Computed properties of LiTbNiSn (F-43m)

LiTbNiSn was derived from LiLuNiSn (F-43m) by replacing Lu by Tb.

We optimised the atoms and lattice with plane-wave PBEsol in VASP, keeping the symmetry. For comparison we relaxed it with the machine-learned potential PET-OMat-S.

Computing times, on virtual CPUs of a shared Intel Xeon server
Method | k-points | One run
PBEsol (VASP) | 9×9×9 | 2 min on 4 CPUs
HSE06 (VASP) | 8×8×8 | 16 min on 16 CPUs
SCAN0 (VASP) | 5×5×5 | 15 min on 16 CPUs
PET-OMat-S | n/a | under 1 s on 1 CPU
One run is the wall time to compute the 4-atom cell from scratch, at fixed geometry with those k-points, plus any analysis of its bands, orbitals and charges, which differs between methods. HSE06 (VASP) takes its exact exchange from every second k-point along each axis.

PBEsol: Without U the 4f levels lie too near the Fermi level. The spins were started parallel, and another order may lie lower.

The crystal is cubic (F-43m). Its primitive cell in POSCAR format:
LiTbNiSn
1.0
0 3.2372 3.2372
3.2372 0 3.2372
3.2372 3.2372 0
Li Ni Sn Tb
1 1 1 1
Direct
0 0 0
0.5 0.5 0.5
0.25 0.25 0.25
0.75 0.75 0.75

Method | Formation energy (eV/atom) | Spin moment per atom (μB) | Volume per atom (Å³) | Bulk modulus (GPa)
PBEsol | −0.598 | 1.50 | 16.96 | n/a
PET-OMat-S | −0.595 | n/a | 17.66 | 82

It has no band gap in PBEsol.

At 0 K, PET-OMat-S finds no imaginary vibration in a supercell of 32 atoms.